Computed properties of Ti5Ni4Pd2Al (Imm2)

This crystal was built from Ti5Ni6Al (Immm) by replacing 33.3% of the Ni by Pd in an ordered pattern.

Structure relaxed by r2SCAN in the program VASP. Relaxed separately: PBEsol (VASP) and the machine-learned potential PET-OMat-S.

Computing times, on virtual CPUs of a shared Intel Xeon server
Method | k-points | One run
r2SCAN (VASP) | 7×7×7 | not given
r2SCAN (GPAW) | 7×7×7 | 60 min on 8 CPUs
PBEsol (VASP) | 7×7×7 | not given
OFR2 (VASP) | 7×7×7 | not given
PET-OMat-S | n/a | under 1 s on 1 CPU
One run is the wall time to compute the 12-atom cell from scratch, at fixed geometry with those k-points, plus any analysis of its bands, orbitals and charges, which differs between methods.

r2SCAN tends to overstate a metal's moments. The density of states is a broadened average over interpolated bands, and can be 20% or more from the value at the Fermi level itself. The spins were started parallel, and another order may lie lower.

Method | Formation energy (eV/atom) | Spin moment per atom (μB) | Volume per atom (Å³) | Density of states within 0.4 eV of E_F (states/eV per atom)
r2SCAN | −0.480 | 0.21 | 13.86 | 0.84
PBEsol | −0.478 | 0.06 | 13.53 | 1.07
PET-OMat-S | −0.468 | n/a | 14.02 | n/a

It has no band gap in r2SCAN, and the states at the Fermi level are mainly Ti d and Ni d. r2SCAN-L in the program VASP has no result, as it failed a test of convergence.

At 0 K, PET-OMat-S finds almost no stiffness against one strain. Its r2SCAN energy of mixing from Ti5Ni6Al and Ti5Pd6Al in the Immm structure is +8 meV/atom.

The crystal is orthorhombic (Imm2). Its primitive cell in POSCAR format:
Ti5Ni4Pd2Al
1.0
-4.129 0 0
0 6.6909 0
2.0645 -3.3454 -6.0193
Al Ti Ni Pd
1 5 4 2
Direct
0 0.4802 0
0 0.0204 0
0.6747 0.6663 0.3494
0.3253 0.3169 0.6506
0.3548 0.8615 0.7097
0.6452 0.1518 0.2903
0.5 0.7106 0
0.5 0.2889 0
0.8237 0.0968 0.6474
0.1763 0.4494 0.3526
0.1629 0.8916 0.3259
0.8371 0.5657 0.6741